Relaxed structures: In2GaP2As

One point defect at a time was put into In2GaP2As: In vacancy (site 1 of 4); In vacancy (site 2 of 4). The perfect cell has 24 atoms. Its lattice was held, and the atoms relaxed.

In2GaP2As (Pm), relaxed in r2SCAN:
{"group": "Pm", "cell": {"a": 7.144, "b": 4.113, "c": 10.089, "beta": 90.21}, "sites": [["As", "1a", 0.6823, 0, 0.4056], ["As", "1b", 0.151, 0.5, 0.4279], ["Ga", "1b", 0.1638, 0.5, 0.6729], ["Ga", "1b", 0.8368, 0.5, 0.327], ["In", "1a", 0.0003, 0, 0], ["In", "1a", 0.331, 0, 0.3347], ["In", "1a", 0.6684, 0, 0.6653], ["In", "1b", 0.5007, 0.5, 0.9996], ["P", "1a", 0.0119, 0, 0.7469], ["P", "1a", 0.3331, 0, 0.084], ["P", "1b", 0.4857, 0.5, 0.7452], ["P", "1b", 0.8351, 0.5, 0.091]]}

In2GaP2As (Pm), relaxed in PBEsol:
{"group": "Pm", "cell": {"a": 7.113, "b": 4.1, "c": 10.049, "beta": 90.17}, "sites": [["As", "1a", 0.6823, 0, 0.4057], ["As", "1b", 0.151, 0.5, 0.4281], ["Ga", "1b", 0.1638, 0.5, 0.6734], ["Ga", "1b", 0.8368, 0.5, 0.3267], ["In", "1a", 0.0001, 0, 0.9998], ["In", "1a", 0.3309, 0, 0.3346], ["In", "1a", 0.6685, 0, 0.6656], ["In", "1b", 0.5007, 0.5, 0.9995], ["P", "1a", 0.0118, 0, 0.7469], ["P", "1a", 0.333, 0, 0.0839], ["P", "1b", 0.4861, 0.5, 0.7453], ["P", "1b", 0.8351, 0.5, 0.0906]]}

In2GaP2As (Pm), relaxed in r2SCAN+D4:
{"group": "Pm", "cell": {"a": 7.119, "b": 4.098, "c": 10.054, "beta": 90.22}, "sites": [["As", "1a", 0.6825, 0, 0.4056], ["As", "1b", 0.1509, 0.5, 0.428], ["Ga", "1b", 0.1636, 0.5, 0.6729], ["Ga", "1b", 0.8369, 0.5, 0.327], ["In", "1a", 0.0002, 0, 0], ["In", "1a", 0.3311, 0, 0.3349], ["In", "1a", 0.6684, 0, 0.6653], ["In", "1b", 0.5008, 0.5, 0.9994], ["P", "1a", 0.0119, 0, 0.7468], ["P", "1a", 0.3331, 0, 0.0841], ["P", "1b", 0.4855, 0.5, 0.745], ["P", "1b", 0.8351, 0.5, 0.091]]}

A neutral In vacancy (site 1 of 4) in In2GaP2As (Pm), 24-atom cell, spin-polarized, relaxed in r2SCAN:
23
Lattice="0 -8.2267 0 7.1439 -4.1133 0.0133 0.0189 4.1133 10.0888" pbc="T T T"
In 3.555 -6.123 0.078
In 0.032 -4.113 0.079
In 3.555 -2.104 0.078
P 5.007 -4.113 0.745
P 4.761 -8.227 0.864
P 1.115 -6.285 0.892
P 1.115 -1.942 0.892
Ga 1.179 -6.175 3.235
Ga 1.179 -2.052 3.235
In 4.833 -4.113 3.255
In 4.785 -8.227 3.388
As 2.313 -4.113 4.078
As 2.274 0 4.117
As 6.086 -6.166 4.34
As 6.086 -2.06 4.34
In 2.373 -4.113 6.745
In 2.362 0 6.742
Ga 5.944 -6.14 6.837
Ga 5.944 -2.086 6.837
P 7.025 -8.227 7.447
P 3.659 -6.169 7.57
P 7.056 -4.113 7.599
P 3.659 -2.058 7.57

A neutral In vacancy (site 1 of 4) in In2GaP2As (Pm), 24-atom cell, spin-polarized, relaxed in PBEsol (doubtful):
23
Lattice="0 -8.1999 0 7.1132 -4.0999 0.0103 0.0145 4.0999 10.0492" pbc="T T T"
In 3.538 -6.089 0.062
In 0.053 -4.1 0.07
In 3.538 -2.111 0.062
P 5.058 -4.1 0.688
P 4.746 -8.2 0.84
P 1.091 -6.304 0.851
P 1.091 -1.896 0.851
Ga 1.176 -6.152 3.196
In 4.829 -4.1 3.214
Ga 1.176 -2.048 3.196
In 4.768 -8.2 3.356
As 2.308 -4.1 4.054
As 2.263 0 4.097
As 6.07 -6.149 4.325
As 6.07 -2.051 4.325
In 2.282 -4.1 6.745
In 2.339 0 6.724
Ga 5.93 -6.167 6.839
Ga 5.93 -2.033 6.839
P 3.627 -6.139 7.525
P 3.627 -2.061 7.525
P 6.969 -8.2 7.626
P 7.009 -4.1 7.556

A neutral In vacancy (site 1 of 4) in In2GaP2As (Pm), 24-atom cell, spin-polarized, relaxed in r2SCAN+D4:
23
Lattice="0 -8.1967 0 7.119 -4.0984 0.0137 0.0194 4.0984 10.0535" pbc="T T T"
In 3.54 -6.097 0.079
In 0.037 -4.098 0.082
In 3.54 -2.1 0.079
P 5.012 -4.098 0.732
P 4.746 -8.197 0.862
P 1.101 -6.28 0.878
P 1.101 -1.917 0.878
Ga 1.173 -6.155 3.216
In 4.819 -4.098 3.237
Ga 1.173 -2.042 3.216
In 4.769 -8.197 3.377
As 2.304 -4.098 4.057
As 2.264 0 4.103
As 6.068 -6.144 4.331
As 6.068 -2.053 4.331
In 2.359 -4.098 6.72
In 2.353 0 6.72
Ga 5.926 -6.12 6.821
Ga 5.926 -2.076 6.821
P 7.001 -8.197 7.447
P 3.646 -6.145 7.543
P 3.646 -2.051 7.543
P 7.032 -4.098 7.575

A neutral In vacancy (site 2 of 4) in In2GaP2As (Pm), 24-atom cell, relaxed in r2SCAN:
23
Lattice="0 -8.2267 0 7.1439 -4.1133 0.0133 0.0189 4.1133 10.0888" pbc="T T T"
In 3.623 -10.283 0.053
In 7.093 -8.223 0.051
In 7.093 -4.117 0.051
P 4.651 -8.049 0.75
P 4.651 -4.291 0.75
P 1.191 -2.057 0.924
P 1.148 -6.17 0.956
In 4.77 -8.2 3.257
Ga 1.157 -6.17 3.289
In 4.77 -4.14 3.257
Ga 1.167 -2.057 3.305
As 2.285 -4.113 4.126
As 2.285 -0.001 4.126
As 6.059 -6.17 4.326
As 6.023 -2.057 4.299
Ga 6.012 -6.17 6.818
In 2.453 -4.077 6.785
Ga 6.008 -2.057 6.818
In 2.453 -0.037 6.785
P 7.117 -8.226 7.556
P 3.721 -6.17 7.551
P 7.117 -4.114 7.556
P 3.769 -2.057 7.596

A neutral In vacancy (site 2 of 4) in In2GaP2As (Pm), 24-atom cell, relaxed in PBEsol:
23
Lattice="0 -8.1999 0 7.1132 -4.0999 0.0103 0.0145 4.0999 10.0492" pbc="T T T"
In 3.619 -10.25 0.059
In 7.051 -8.219 0.061
In 7.051 -4.08 0.061
P 4.59 -7.963 0.7
P 4.59 -4.337 0.7
P 1.228 -6.15 0.914
P 1.179 -2.05 0.904
In 4.74 -8.17 3.205
In 4.74 -4.13 3.205
Ga 1.151 -6.15 3.255
Ga 1.166 -2.05 3.277
As 2.279 -4.099 4.124
As 2.279 -0.001 4.124
As 6.032 -6.15 4.3
As 5.99 -2.05 4.267
Ga 5.985 -6.15 6.797
In 2.452 -4.038 6.783
Ga 5.96 -2.05 6.795
In 2.452 -0.062 6.783
P 7.086 -8.2 7.526
P 3.699 -6.15 7.523
P 7.086 -4.1 7.526
P 3.759 -2.05 7.698

A neutral In vacancy (site 2 of 4) in In2GaP2As (Pm), 24-atom cell, relaxed in r2SCAN+D4:
23
Lattice="0 -8.1967 0 7.119 -4.0984 0.0137 0.0194 4.0984 10.0535" pbc="T T T"
In 3.613 -10.246 0.054
In 7.066 -8.198 0.054
In 7.066 -4.097 0.054
P 4.622 -8 0.734
P 4.622 -4.295 0.734
P 1.17 -6.148 0.944
P 1.186 -2.049 0.92
In 4.75 -8.168 3.236
In 4.75 -4.127 3.236
Ga 1.154 -6.148 3.275
Ga 1.163 -2.049 3.293
As 2.277 -4.097 4.117
As 2.277 -0.001 4.117
As 6.037 -6.148 4.31
As 5.998 -2.049 4.279
Ga 5.993 -6.148 6.795
In 2.449 -4.056 6.769
Ga 5.985 -2.049 6.795
In 2.449 -0.042 6.769
P 7.094 -8.196 7.528
P 3.71 -6.148 7.525
P 7.094 -4.099 7.528
P 3.76 -2.049 7.604
